Relaxed structures from a DFT study of Ag on Y's site in Y2O3 (Ia-3)

They can include metastable forms and reference structures, such as a clean host or a free molecule. Learned potentials proposed many of the starting structures, and made any amorphous part.

A periodic cell (AgO48Y31, charge +2), relaxed in r2SCAN:
80
Lattice="0 0 -10.6087 0 10.6087 0 10.6087 0 0" pbc="T T T"
O 6.785 3.939 -9.57
O 1.487 6.722 -9.562
O 9.203 9.245 -9.567
O 3.672 1.345 -9.521
O 1.024 3.844 -9.25
O 9.559 1.503 -9.243
O 6.295 6.853 -9.243
O 6.677 1.056 -9.136
O 3.917 4.238 -9.135
O 9.212 6.37 -9.099
O 4.238 9.283 -9.119
O 1.542 9.647 -9.033
Y 5.309 2.659 -8.336
Y 0.011 7.939 -8.279
Y 2.305 5.302 -7.968
Y 7.61 5.3 -7.968
Ag 3.044 10.605 -7.966
Y 8.314 10.606 -7.966
Y 0.01 2.663 -7.657
Y 5.309 7.941 -7.597
O 1.536 0.959 -6.898
O 4.235 1.318 -6.813
O 9.213 4.23 -6.828
O 3.916 6.364 -6.797
O 6.674 9.546 -6.796
O 6.295 3.75 -6.688
O 1.022 6.757 -6.684
O 9.56 9.099 -6.689
O 9.204 1.355 -6.363
O 1.488 3.882 -6.371
O 6.785 6.664 -6.364
O 3.652 9.26 -6.419
Y 2.658 2.286 -5.318
Y 7.963 2.967 -5.323
Y 5.293 5.297 -5.306
Y 10.592 5.276 -5.308
Y 2.596 7.576 -5.299
Y 7.968 8.275 -5.31
Y 0.025 10.541 -5.312
Y 5.331 10.57 -5.292
O 6.785 1.348 -4.297
O 3.804 3.906 -4.284
O 9.119 6.672 -4.26
O 1.499 9.206 -4.223
O 1.058 1.487 -3.994
O 3.937 1.032 -3.859
O 9.544 3.795 -3.948
O 4.244 6.802 -3.938
O 6.35 9.104 -3.932
O 6.678 4.242 -3.834
O 1.362 6.331 -3.821
O 9.246 9.562 -3.83
Y 5.301 2.655 -3.011
Y 10.602 7.942 -2.978
Y 2.992 5.302 -2.662
Y 8.283 5.301 -2.661
Y 2.324 10.607 -2.662
Y 7.628 10.604 -2.662
Y 10.605 2.663 -2.346
Y 5.302 7.949 -2.312
O 9.246 1.04 -1.493
O 1.362 4.273 -1.504
O 6.678 6.36 -1.491
O 3.938 9.571 -1.466
O 6.35 1.5 -1.392
O 4.244 3.803 -1.386
O 9.545 6.807 -1.375
O 1.059 9.115 -1.328
O 1.498 1.398 -1.098
O 9.121 3.93 -1.063
O 3.804 6.696 -1.04
O 6.79 9.254 -1.03
Y 5.331 0.037 -0.032
Y 0.022 0.063 -0.013
Y 7.967 2.328 -0.013
Y 2.599 3.026 -0.025
Y 5.294 5.306 -0.019
Y 10.592 5.327 -0.015
Y 7.966 7.634 -0.003
Y 2.661 8.319 -0.005

A periodic cell (AgO48Y31, charge -4), relaxed in r2SCAN:
80
Lattice="0 0 -10.6087 0 10.6087 0 10.6087 0 0" pbc="T T T"
Y 7.936 2.278 -10.601
Y 5.27 5.285 -10.604
Y 7.933 7.611 -10.594
Y 5.312 10.579 -10.598
Y 0.129 0.058 -10.498
Y 2.606 2.925 -10.541
Y 2.671 8.327 -10.532
O 4.417 1.833 -10.273
O 6.797 3.914 -9.576
O 1.497 6.642 -9.588
O 9.076 9.22 -9.546
O 4.413 8.97 -9.351
O 9.502 1.494 -9.212
O 0.916 3.936 -9.216
O 6.366 6.761 -9.217
O 6.705 0.982 -9.076
O 3.89 4.332 -9.114
O 9.206 6.328 -9.141
O 1.271 9.336 -9.145
Ag 2.378 0.765 -8.586
Y 5.218 2.584 -8.364
Y 10.579 7.917 -8.285
Y 2.269 5.283 -7.967
Y 7.592 5.279 -7.967
Y 8.306 10.59 -7.946
Y 0.11 2.561 -7.649
Y 5.247 8.002 -7.592
O 9.239 4.259 -6.804
O 3.898 6.309 -6.801
O 6.712 9.543 -6.794
O 6.363 3.833 -6.719
O 1.016 6.763 -6.667
O 9.551 9.074 -6.644
O 1.263 1.057 -6.528
O 4.461 1.645 -6.535
O 9.08 1.354 -6.338
O 1.507 3.916 -6.322
O 6.785 6.666 -6.333
O 3.986 9.065 -6.102
Y 2.684 2.234 -5.359
Y 5.292 0.001 -5.35
Y 7.939 2.981 -5.349
Y -0.001 5.257 -5.312
Y 5.271 5.258 -5.337
Y 2.658 7.598 -5.306
Y 7.933 8.275 -5.291
Y 10.586 10.595 -5.257
O 6.839 1.367 -4.257
O 3.795 3.909 -4.269
O 9.107 6.649 -4.261
O 1.474 9.194 -4.246
O 1.023 1.467 -3.868
O 9.541 3.788 -3.932
O 4.263 6.751 -3.916
O 6.373 9.095 -3.906
O 3.934 1.022 -3.784
O 6.672 4.25 -3.83
O 1.354 6.322 -3.797
O 9.225 9.499 -3.77
Y 5.3 2.624 -2.97
Y 0.012 7.945 -2.972
Y 8.278 5.285 -2.658
Y 2.305 10.596 -2.654
Y 3.002 5.285 -2.643
Y 7.64 10.595 -2.647
Y 10.602 2.628 -2.304
Y 5.29 7.949 -2.313
O 9.272 1.022 -1.466
O 6.474 1.468 -1.456
O 4.308 3.917 -1.468
O 1.354 4.264 -1.502
O 6.673 6.337 -1.501
O 3.932 9.545 -1.525
O 9.528 6.804 -1.392
O 1.055 9.127 -1.382
O 1.499 1.404 -1.148
O 9.082 3.922 -1.053
O 6.82 9.203 -1.077
O 3.794 6.689 -1.047
Y 10.605 5.316 -0.017

A periodic cell (AgO48Y31, charge -3, atomic moments summing to 0.7 μB), relaxed in r2SCAN:
80
Lattice="0 0 -10.6087 0 10.6087 0 10.6087 0 0" pbc="T T T"
Y 2.596 2.976 -10.566
Y 5.277 5.295 -10.595
Y 7.939 7.605 -10.596
Y 2.674 8.315 -10.563
Y 5.334 10.544 -10.582
Y 0.085 0.045 -10.532
O 4.131 1.577 -9.954
O 6.791 3.911 -9.579
O 1.499 6.654 -9.588
O 9.088 9.226 -9.56
O 4.412 8.938 -9.367
O 9.508 1.506 -9.223
O 0.955 3.917 -9.229
O 6.372 6.751 -9.217
O 1.3 9.39 -9.175
O 6.714 1.005 -9.1
O 3.899 4.288 -9.108
O 9.223 6.335 -9.134
Ag 2.441 0.701 -8.542
Y 5.27 2.596 -8.335
Y 10.603 7.939 -8.298
Y 2.282 5.298 -7.964
Y 7.604 5.291 -7.962
Y 8.311 10.598 -7.952
Y 0.075 2.591 -7.646
Y 5.253 8.001 -7.595
O 9.248 4.258 -6.806
O 3.909 6.306 -6.804
O 6.713 9.559 -6.807
O 6.378 3.833 -6.709
O 1.027 6.777 -6.676
O 9.564 9.091 -6.664
O 1.288 1.072 -6.603
O 4.42 1.652 -6.564
O 9.09 1.365 -6.344
O 1.513 3.926 -6.336
O 6.791 6.673 -6.337
O 3.987 9.069 -6.115
Y 5.281 0.007 -5.363
Y 2.676 2.253 -5.345
Y 7.951 2.987 -5.334
Y 0.006 5.276 -5.314
Y 5.284 5.27 -5.332
Y 2.666 7.603 -5.305
Y 7.941 8.292 -5.303
Y 10.606 10.598 -5.283
O 6.827 1.38 -4.25
O 3.805 3.91 -4.257
O 9.112 6.664 -4.267
O 1.479 9.203 -4.254
O 1.03 1.473 -3.887
O 9.553 3.799 -3.933
O 4.268 6.746 -3.916
O 6.37 9.103 -3.919
O 3.931 1.027 -3.794
O 6.675 4.254 -3.822
O 1.365 6.323 -3.794
O 9.226 9.53 -3.789
Y 5.298 2.624 -2.986
Y 0.009 7.955 -2.986
Y 8.288 5.294 -2.661
Y 2.309 10.597 -2.655
Y 7.621 10.601 -2.657
Y 3.003 5.28 -2.647
Y 10.601 2.632 -2.311
Y 5.296 7.947 -2.323
O 9.246 1.035 -1.484
O 1.356 4.262 -1.505
O 6.671 6.328 -1.497
O 3.936 9.546 -1.525
O 6.396 1.469 -1.409
O 4.269 3.834 -1.402
O 9.536 6.807 -1.393
O 1.048 9.129 -1.393
O 1.496 1.397 -1.117
O 9.092 3.928 -1.053
O 3.8 6.667 -1.054
O 6.831 9.194 -1.086
Y 7.94 2.287 -0.004
Y 10.602 5.324 -0.018

A periodic cell (AgO48Y31, charge -1, atomic moments summing to 0.9 μB), relaxed in r2SCAN:
80
Lattice="0 0 -10.6087 0 10.6087 0 10.6087 0 0" pbc="T T T"
Y 5.293 0.013 -10.58
Y 5.293 5.32 -10.603
Y 7.948 7.618 -10.604
Y 2.657 8.329 -10.582
O 3.969 1.534 -9.808
O 6.791 3.932 -9.579
O 1.485 6.69 -9.568
O 9.124 9.233 -9.569
O 9.567 1.503 -9.24
O 1.028 3.824 -9.238
O 6.338 6.812 -9.227
O 4.242 9.128 -9.202
O 6.712 1.039 -9.114
O 3.91 4.296 -9.122
O 9.223 6.347 -9.113
O 1.344 9.56 -9.125
Y 5.269 2.618 -8.346
Y 0.001 7.954 -8.291
Y 8.315 0 -7.959
Y 2.296 5.304 -7.959
Y 7.59 5.304 -7.959
Ag 2.848 10.596 -7.957
Y 0.005 2.653 -7.627
Y 5.269 7.992 -7.568
O 1.353 1.043 -6.799
O 9.225 4.261 -6.807
O 3.911 6.314 -6.796
O 6.713 9.57 -6.804
O 4.257 1.494 -6.702
O 6.342 3.802 -6.691
O 1.028 6.784 -6.68
O 9.566 9.105 -6.678
O 1.486 3.916 -6.35
O 9.129 1.376 -6.349
O 6.79 6.679 -6.34
O 3.967 9.08 -6.111
Y 2.662 2.28 -5.337
Y 7.949 2.991 -5.316
Y 5.293 5.289 -5.315
Y 10.604 5.298 -5.304
Y 2.661 7.593 -5.29
Y 7.95 8.301 -5.302
Y 0.013 10.586 -5.311
Y 5.296 10.601 -5.338
O 6.809 1.386 -4.256
O 3.803 3.911 -4.274
O 9.112 6.679 -4.259
O 1.485 9.219 -4.243
O 1.041 1.485 -3.941
O 9.555 3.808 -3.933
O 4.267 6.762 -3.905
O 6.369 9.116 -3.917
O 3.926 1.046 -3.815
O 6.68 4.258 -3.816
O 1.36 6.335 -3.796
O 9.237 9.562 -3.812
Y 5.304 2.645 -2.997
Y 10.607 7.956 -2.99
Y 2.314 0.001 -2.655
Y 7.61 0 -2.655
Y 3.001 5.304 -2.655
Y 8.293 5.305 -2.655
Y 0 2.653 -2.32
Y 5.303 7.964 -2.312
O 9.236 1.048 -1.498
O 1.359 4.275 -1.514
O 6.679 6.351 -1.494
O 3.925 9.562 -1.49
O 6.369 1.494 -1.391
O 4.268 3.848 -1.404
O 9.555 6.801 -1.376
O 1.041 9.122 -1.37
O 1.483 1.389 -1.066
O 9.111 3.929 -1.052
O 6.807 9.224 -1.051
O 3.801 6.699 -1.034
Y 0.009 0.022 0
Y 7.95 2.309 -0.006
Y 2.661 3.016 -0.02
Y 10.603 5.309 -0.005

A periodic cell (AgO48Y31, charge +1, atomic moments summing to 0.9 μB), relaxed in r2SCAN:
80
Lattice="0 0 -10.6087 0 10.6087 0 10.6087 0 0" pbc="T T T"
Y 7.959 7.631 -10.605
Y 2.657 8.33 -10.593
O 3.846 1.451 -9.693
O 6.782 3.938 -9.568
O 1.484 6.722 -9.556
O 9.184 9.241 -9.563
O 9.567 1.509 -9.242
O 1.026 3.84 -9.243
O 6.302 6.854 -9.236
O 6.704 1.053 -9.121
O 3.914 4.27 -9.125
O 9.211 6.36 -9.098
O 4.175 9.293 -9.09
O 1.458 9.64 -9.036
Y 5.293 2.644 -8.347
Y 0.002 7.941 -8.273
Ag 2.91 0.003 -7.961
Y 8.322 0.001 -7.959
Y 2.301 5.305 -7.959
Y 7.593 5.304 -7.959
Y 0.001 2.668 -7.647
Y 5.291 7.966 -7.569
O 1.46 0.972 -6.883
O 4.176 1.315 -6.828
O 9.211 4.248 -6.818
O 3.914 6.337 -6.793
O 6.705 9.556 -6.797
O 6.301 3.755 -6.681
O 1.026 6.769 -6.675
O 9.567 9.099 -6.676
O 9.185 1.367 -6.353
O 1.484 3.887 -6.362
O 6.783 6.671 -6.351
O 3.851 9.155 -6.221
Y 2.657 2.279 -5.323
Y 7.958 2.976 -5.313
Y 5.293 5.29 -5.305
Y 10.598 5.285 -5.299
Y 2.628 7.576 -5.284
Y 7.963 8.284 -5.301
Y 0.014 10.553 -5.3
Y 5.325 10.571 -5.308
O 6.801 1.367 -4.273
O 3.801 3.903 -4.284
O 9.119 6.676 -4.255
O 1.493 9.212 -4.224
O 1.058 1.49 -3.98
O 9.549 3.801 -3.94
O 4.257 6.778 -3.913
O 6.356 9.11 -3.925
O 3.936 1.042 -3.848
O 6.679 4.252 -3.822
O 1.36 6.331 -3.8
O 9.243 9.562 -3.816
Y 5.305 2.653 -3.004
Y 10.608 7.946 -2.975
Y 2.326 0.001 -2.655
Y 7.621 0 -2.655
Y 2.995 5.304 -2.655
Y 8.287 5.305 -2.655
Y 0 2.664 -2.335
Y 5.306 7.955 -2.305
O 9.243 1.048 -1.493
O 1.36 4.278 -1.507
O 6.679 6.357 -1.487
O 3.936 9.566 -1.462
O 6.355 1.501 -1.383
O 4.256 3.832 -1.395
O 9.549 6.808 -1.369
O 1.058 9.12 -1.33
O 1.492 1.397 -1.085
O 9.119 3.933 -1.055
O 3.8 6.707 -1.025
O 6.802 9.242 -1.036
Y 5.325 0.037 -0.002
Y 0.013 0.056 -0.01
Y 7.963 2.326 -0.008
Y 2.627 3.033 -0.027
Y 5.292 5.32 -0.004
Y 10.596 5.324 -0.009

A periodic cell (AgO48Y31, charge -1, atomic moments summing to 0.9 μB), relaxed in r2SCAN:
80
Lattice="0 0 -10.6087 0 10.6087 0 10.6087 0 0" pbc="T T T"
O 3.812 1.396 -9.578
O 6.798 3.925 -9.589
O 1.481 6.708 -9.587
O 8.947 9.138 -9.438
O 9.484 1.572 -9.177
O 1.046 3.828 -9.244
O 6.33 6.795 -9.244
O 4.244 9.132 -9.246
O 1.334 9.599 -9.169
O 6.657 1.042 -9.13
O 3.934 4.287 -9.119
O 9.225 6.314 -9.136
Y 10.563 7.991 -8.351
Y 5.303 2.66 -8.324
Y 2.977 0.023 -7.994
Y 8.304 0.014 -7.978
Y 2.294 5.328 -7.981
Y 7.606 5.3 -7.978
Y 10.605 2.653 -7.634
Y 5.303 7.975 -7.633
O 1.379 1.052 -6.819
O 9.226 4.273 -6.804
O 3.924 6.361 -6.819
O 6.673 9.576 -6.801
O 4.255 1.5 -6.708
O 6.346 3.811 -6.694
O 1.026 6.815 -6.712
O 9.572 9.119 -6.675
O 1.501 3.947 -6.362
O 6.795 6.69 -6.368
O 3.799 9.246 -6.374
O 9.124 1.393 -6.329
Y 5.303 0.01 -5.323
Y 10.604 0.007 -5.321
Y 2.647 2.315 -5.325
Y 7.969 3.003 -5.309
Y 5.303 5.313 -5.324
Y 10.607 5.312 -5.321
Y 2.636 7.622 -5.333
Y 7.957 8.312 -5.322
O 6.803 1.381 -4.27
O 3.812 3.936 -4.28
O 9.104 6.681 -4.281
O 1.48 9.231 -4.307
O 1.032 1.502 -3.973
O 4.26 6.812 -3.952
O 9.58 3.812 -3.931
O 6.348 9.125 -3.939
O 3.929 1.049 -3.845
O 6.68 4.266 -3.827
O 1.378 6.355 -3.838
O 9.223 9.569 -3.824
Y 5.301 2.652 -3.014
Y 10.606 7.971 -3.009
Y 2.302 0.009 -2.665
Y 2.998 5.324 -2.668
Y 8.31 5.297 -2.664
Y 7.627 10.602 -2.652
Y 0.045 2.631 -2.295
Y 5.301 7.964 -2.323
O 9.27 1.026 -1.487
O 1.38 4.314 -1.505
O 6.671 6.339 -1.524
O 1.105 9.07 -1.456
O 3.944 9.579 -1.517
O 6.356 1.491 -1.401
O 4.274 3.832 -1.401
O 9.557 6.797 -1.397
O 1.661 1.491 -1.204
O 9.126 3.917 -1.058
O 3.807 6.698 -1.056
O 6.789 9.229 -1.067
Y 5.3 0.01 -0.018
Y 7.986 2.29 -0.002
Y 2.657 3.012 -0.025
Y -0.001 5.312 -0.016
Y 5.304 5.311 -0.018
Y 7.949 7.615 -0.009
Y 2.621 8.333 -0.036
Ag 10.604 10.598 -0.025

A periodic cell (AgO48Y31, charge -2), relaxed in r2SCAN:
80
Lattice="0 0 -10.6087 0 10.6087 0 10.6087 0 0" pbc="T T T"
Ag 0.315 0.277 -10.304
O 3.809 1.358 -9.578
O 6.792 3.893 -9.6
O 1.494 6.624 -9.593
O 8.955 9.102 -9.42
O 9.414 1.632 -9.15
O 1.057 3.78 -9.244
O 6.346 6.752 -9.247
O 4.317 9.099 -9.24
O 6.657 1.01 -9.142
O 3.941 4.248 -9.126
O 9.227 6.264 -9.147
O 1.485 9.383 -8.974
Y 5.312 2.618 -8.336
Y 10.573 7.952 -8.338
Y 2.302 5.282 -7.984
Y 7.616 5.257 -7.99
Y 3.011 10.572 -7.975
Y 8.311 10.601 -8.003
Y 10.605 2.628 -7.625
Y 5.332 7.94 -7.633
O 1.391 1.024 -6.823
O 9.229 4.245 -6.799
O 3.939 6.319 -6.826
O 6.693 9.549 -6.805
O 4.278 1.476 -6.695
O 6.352 3.776 -6.7
O 1.036 6.761 -6.71
O 9.582 9.092 -6.669
O 1.508 3.908 -6.357
O 6.811 6.649 -6.368
O 3.837 9.195 -6.358
O 9.132 1.362 -6.318
Y 2.651 2.27 -5.322
Y 7.972 2.971 -5.304
Y 0.004 5.282 -5.324
Y 5.312 5.277 -5.326
Y 2.647 7.582 -5.344
Y 7.971 8.283 -5.323
Y 0.004 10.583 -5.323
Y 5.311 10.58 -5.321
O 6.785 1.356 -4.289
O 3.81 3.905 -4.285
O 9.11 6.647 -4.29
O 1.49 9.196 -4.34
O 1.043 1.464 -3.976
O 4.27 6.777 -3.954
O 6.344 9.076 -3.958
O 9.582 3.798 -3.943
O 1.39 6.313 -3.851
O 3.925 1.004 -3.844
O 6.683 4.235 -3.825
O 9.234 9.528 -3.826
Y 5.29 2.614 -3.02
Y 0.022 7.939 -3.004
Y 3.006 5.3 -2.663
Y 8.316 5.28 -2.663
Y 7.631 10.598 -2.664
Y 2.297 10.543 -2.649
Y 0.024 2.602 -2.321
Y 5.312 7.939 -2.319
O 9.129 1.188 -1.686
O 1.395 4.287 -1.506
O 6.68 6.313 -1.527
O 1.216 8.922 -1.504
O 3.967 9.55 -1.512
O 6.294 1.458 -1.407
O 4.276 3.804 -1.408
O 9.56 6.78 -1.402
O 1.659 1.452 -1.216
O 9.124 3.936 -1.052
O 3.831 6.661 -1.052
O 6.807 9.201 -1.074
Y 7.984 2.265 -0.062
Y 2.659 2.979 -0.032
Y 0.005 5.28 -0.025
Y 5.314 5.278 -0.025
Y 7.969 7.602 -0.004
Y 2.632 8.28 -0.003
Y 5.311 10.58 -0.021

A periodic cell (AgO48Y31, charge -3, atomic moments summing to 0.6 μB), relaxed in r2SCAN:
80
Lattice="0 0 -10.6087 0 10.6087 0 10.6087 0 0" pbc="T T T"
Y 5.319 0.028 -10.585
Y 7.978 2.318 -10.603
Y 0.035 5.308 -10.581
Y 7.982 7.617 -10.591
Y 2.65 8.312 -10.557
O 6.786 3.936 -9.566
O 1.529 6.634 -9.556
O 3.805 1.401 -9.545
O 8.983 9.135 -9.398
O 1.076 3.794 -9.205
O 3.942 4.33 -9.218
O 6.37 6.796 -9.23
O 4.343 9.134 -9.222
O 6.646 1.051 -9.089
O 9.405 1.667 -9.118
O 9.244 6.304 -9.116
O 1.503 9.392 -8.938
Y 0.019 7.966 -8.29
Y 5.225 2.724 -8.241
Y 8.323 0.049 -7.97
Y 7.632 5.285 -7.959
Y 3.014 10.587 -7.956
Y 2.379 5.213 -7.882
Y 10.603 2.65 -7.607
Y 5.351 7.976 -7.608
O 1.415 1.06 -6.813
O 9.237 4.283 -6.769
O 3.939 6.435 -6.827
O 6.723 9.569 -6.771
O 4.344 1.387 -6.676
O 6.449 3.777 -6.681
O 1.054 6.773 -6.67
O 9.601 9.119 -6.64
O 6.809 6.664 -6.352
O 9.149 1.385 -6.282
O 1.403 3.928 -6.276
O 3.851 9.223 -6.323
Y 2.739 2.364 -5.393
Y 5.224 5.208 -5.397
Y 0.041 0.022 -5.298
Y 7.992 2.998 -5.268
Y 10.606 5.317 -5.289
Y 2.66 7.62 -5.32
Y 7.982 8.3 -5.304
Y 5.332 10.59 -5.29
O 6.809 1.377 -4.252
O 1.505 9.232 -4.301
O 3.793 3.926 -4.169
O 9.108 6.688 -4.243
O 1.065 1.518 -3.972
O 9.584 3.836 -3.897
O 4.268 6.794 -3.943
O 6.377 9.092 -3.918
O 3.951 1.04 -3.833
O 6.678 4.254 -3.812
O 1.391 6.354 -3.811
O 9.25 9.569 -3.799
Y 5.3 2.647 -2.986
Y 0.03 7.967 -2.986
Y 2.33 0.007 -2.639
Y 7.631 0.015 -2.64
Y 3.013 5.339 -2.626
Y 8.314 5.301 -2.638
Y 0.064 2.636 -2.295
Y 5.313 7.968 -2.306
O 9.149 1.211 -1.641
O 1.398 4.326 -1.474
O 6.701 6.363 -1.514
O 1.225 8.966 -1.47
O 3.981 9.589 -1.489
O 6.318 1.489 -1.376
O 4.297 3.837 -1.383
O 9.584 6.806 -1.372
O 1.678 1.487 -1.21
O 9.132 3.967 -1.019
O 3.851 6.709 -1.035
O 6.82 9.234 -1.036
Ag 10.336 10.345 -0.283
Y 2.664 3 -0.019
Y 5.33 5.317 -0.015

A periodic cell (AgO48Y31, charge -4), relaxed in r2SCAN:
80
Lattice="0 0 -10.6087 0 10.6087 0 10.6087 0 0" pbc="T T T"
Y 5.247 5.306 -10.602
Y 7.935 7.622 -10.59
Y 2.565 2.915 -10.548
Y 2.586 8.323 -10.53
Ag 0.632 0.589 -9.941
O 3.929 1.43 -9.61
O 6.732 3.931 -9.599
O 1.442 6.611 -9.642
O 8.935 9.11 -9.396
O 0.987 3.902 -9.199
O 6.313 6.774 -9.221
O 4.357 9.154 -9.25
O 6.624 0.997 -9.135
O 3.899 4.271 -9.088
O 9.166 6.269 -9.138
O 9.156 1.861 -9.032
O 1.706 8.998 -8.555
Y 5.306 2.633 -8.331
Y 10.528 7.934 -8.278
Y 8.307 0.036 -8.016
Y 2.917 0.063 -8.031
Y 2.251 5.316 -7.987
Y 7.593 5.256 -7.972
Y 0.053 2.567 -7.674
Y 5.295 7.994 -7.62
O 9.204 4.264 -6.769
O 3.909 6.345 -6.818
O 6.69 9.579 -6.8
O 1.413 1 -6.675
O 4.261 1.517 -6.691
O 6.334 3.797 -6.674
O 0.971 6.713 -6.675
O 9.539 9.084 -6.636
O 6.777 6.667 -6.351
O 9.126 1.36 -6.284
O 1.504 3.906 -6.344
O 3.856 9.216 -6.308
Y 2.608 7.613 -5.377
Y 5.293 0.001 -5.339
Y 2.619 2.273 -5.287
Y 7.971 2.983 -5.298
Y 5.27 5.298 -5.315
Y 10.594 5.252 -5.304
Y 7.943 8.294 -5.308
Y 10.591 10.58 -5.305
O 6.765 1.384 -4.278
O 3.776 3.936 -4.254
O 9.085 6.648 -4.28
O 1.455 9.183 -4.327
O 0.967 1.468 -3.991
O 6.32 9.099 -3.951
O 3.914 1.004 -3.859
O 9.554 3.802 -3.911
O 4.231 6.802 -3.943
O 6.644 4.254 -3.816
O 1.366 6.324 -3.84
O 9.203 9.521 -3.795
Y 5.233 2.634 -2.996
Y 0.005 7.944 -2.98
Y 7.616 0.017 -2.658
Y 8.272 5.297 -2.654
Y 2.965 5.322 -2.613
Y 2.301 10.535 -2.649
Y 0.028 2.6 -2.303
Y 5.279 7.962 -2.31
O 9.104 1.221 -1.68
O 1.871 1.631 -1.493
O 1.339 4.343 -1.477
O 6.634 6.329 -1.51
O 1.214 8.914 -1.486
O 3.96 9.56 -1.512
O 6.266 1.475 -1.426
O 4.262 3.853 -1.388
O 9.501 6.808 -1.398
O 9.071 3.97 -1.061
O 6.804 9.213 -1.084
O 3.793 6.71 -1.017
Y 7.932 2.32 -0.075
Y 5.302 -0.001 -0.024
Y 10.566 5.3 -0.009

A periodic cell (AgO96Y63, charge -2), relaxed in r2SCAN:
160
Lattice="-10.6087 -10.6087 0 -10.6087 0 -10.6087 0 -10.6087 -10.6087" pbc="T T T"
Ag -21.178 -21.175 -21.175
O -12.26 -12.091 -20.018
O -14.879 -14.431 -19.837
O -17.274 -16.943 -19.71
Y -13.602 -15.913 -18.568
Y -12.901 -10.586 -18.591
Y -15.892 -13.252 -18.22
Y -10.617 -7.962 -18.226
O -17.278 -14.864 -17.401
O -14.53 -11.64 -17.391
O -9.217 -9.551 -17.395
O -16.943 -19.709 -17.274
O -14.865 -17.4 -17.278
O -11.631 -12.097 -17.251
O -14.407 -14.528 -16.951
O -19.71 -17.274 -16.943
O -12.081 -9.226 -16.896
Y -13.252 -18.22 -15.892
Y -15.902 -15.902 -15.902
Y -18.568 -13.602 -15.914
Y -13.25 -12.9 -15.915
Y -10.598 -10.605 -15.92
Y -7.954 -8.293 -15.913
O -14.431 -19.837 -14.878
O -17.401 -17.278 -14.865
O -12.098 -14.527 -14.866
O -9.103 -11.989 -14.863
O -14.428 -9.227 -14.866
O -11.64 -17.392 -14.53
O -16.951 -14.407 -14.528
O -14.866 -12.098 -14.527
O -9.555 -9.11 -14.526
O -11.655 -6.8 -14.533
O -14.529 -16.951 -14.407
O -19.837 -14.879 -14.431
O -9.228 -14.866 -14.427
O -11.979 -11.645 -14.402
O -6.685 -9.563 -14.418
Y -15.914 -18.568 -13.602
Y -10.606 -13.261 -13.606
Y -18.22 -15.891 -13.252
Y -13.607 -10.606 -13.261
Y -8.298 -10.609 -13.262
Y -2.988 -10.6 -13.253
Y -12.925 -5.303 -13.263
Y -12.9 -15.915 -13.25
Y -10.587 -18.592 -12.9
Y -5.304 -13.263 -12.925
Y -15.914 -13.25 -12.9
Y -10.609 -7.955 -12.921
O -12.091 -20.019 -12.257
O -9.226 -16.897 -12.081
O -14.527 -14.866 -12.098
O -20.016 -12.262 -12.094
O -6.692 -11.663 -12.108
O -17.25 -11.631 -12.097
O -11.985 -9.566 -12.1
O -9.229 -6.354 -12.115
O -11.645 -14.403 -11.979
O -9.567 -12.1 -11.985
O -14.863 -9.103 -11.989
O -4.322 -9.136 -11.992
O -6.352 -6.79 -11.991
O -11.668 -3.823 -12.001
O -6.801 -14.533 -11.654
O -3.824 -12.001 -11.667
O -9.118 -9.232 -11.651
O -12.108 -6.692 -11.663
O -12.097 -17.251 -11.632
O -17.391 -14.53 -11.64
O -14.402 -11.979 -11.645
Y -7.963 -18.227 -10.617
Y -10.605 -15.921 -10.598
Y -13.261 -13.607 -10.606
Y -18.591 -12.9 -10.587
Y -7.956 -12.921 -10.609
Y -15.92 -10.598 -10.605
Y -10.609 -10.609 -10.609
Y -5.298 -10.619 -10.613
Y -13.262 -8.297 -10.609
Y -2.628 -8.318 -10.634
Y -7.957 -7.611 -10.612
Y -10.613 -5.297 -10.62
Y -5.305 -5.305 -10.609
Y -13.254 -2.988 -10.6
O -9.111 -14.526 -9.555
O -12.1 -11.985 -9.566
O -17.395 -9.216 -9.551
O -6.816 -9.238 -9.572
O -14.418 -6.684 -9.564
O -3.827 -6.688 -9.578
O -9.122 -3.966 -9.586
O -9.551 -17.395 -9.216
O -14.866 -14.428 -9.227
O -16.897 -12.081 -9.226
O -6.355 -12.115 -9.229
O -11.651 -9.118 -9.233
O -9.573 -6.815 -9.239
O -11.99 -14.863 -9.103
O -9.233 -11.652 -9.118
O -14.526 -9.555 -9.11
O -3.967 -9.587 -9.121
O -1.202 -8.955 -9.123
O -6.691 -6.351 -9.119
O -11.992 -4.321 -9.137
O -9.126 -1.198 -8.959
Y -10.609 -13.262 -8.297
Y -15.913 -7.954 -8.293
Y -5.303 -7.968 -8.318
Y -10.634 -2.626 -8.319
Y -8.293 -15.914 -7.954
Y -18.227 -10.617 -7.963
Y -12.921 -10.609 -7.956
Y -7.612 -10.612 -7.957
Y -8.318 -5.303 -7.968
Y -2.999 -5.326 -7.966
Y -10.612 -7.957 -7.611
Y -5.304 -2.65 -7.615
O -14.533 -11.654 -6.8
O -9.239 -9.572 -6.815
O -11.991 -6.351 -6.79
O -1.381 -6.339 -6.786
O -6.69 -4.266 -6.81
O -9.564 -14.418 -6.685
O -11.663 -12.108 -6.692
O -6.352 -9.119 -6.691
O -4.267 -6.811 -6.689
O -9.579 -3.826 -6.688
O -6.79 -11.991 -6.352
O -12.115 -9.228 -6.355
O -9.12 -6.691 -6.352
O -3.818 -3.94 -6.353
O -6.787 -1.381 -6.339
Y -13.264 -12.925 -5.304
Y -10.62 -10.613 -5.298
Y -5.305 -10.609 -5.304
Y -7.968 -8.318 -5.303
Y -2.65 -7.615 -5.304
Y -10.609 -5.304 -5.305
Y -5.316 -5.315 -5.315
Y -0.001 -5.304 -5.304
Y -7.966 -2.998 -5.326
Y -5.304 0 -5.304
O -9.137 -11.992 -4.323
O -6.811 -6.689 -4.266
O -1.509 -3.944 -4.274
O -9.587 -9.122 -3.966
O -6.354 -3.817 -3.939
O -4.274 -1.508 -3.944
O -12.001 -11.667 -3.823
O -6.688 -9.578 -3.826
O -3.94 -6.353 -3.817
Y -10.6 -13.254 -2.989
Y -5.327 -7.966 -2.998
Y -8.319 -10.634 -2.627
Y -7.616 -5.304 -2.65
O -3.944 -4.274 -1.508
O -6.339 -6.786 -1.381
O -8.957 -9.126 -1.2
Y -5.304 -5.304 0
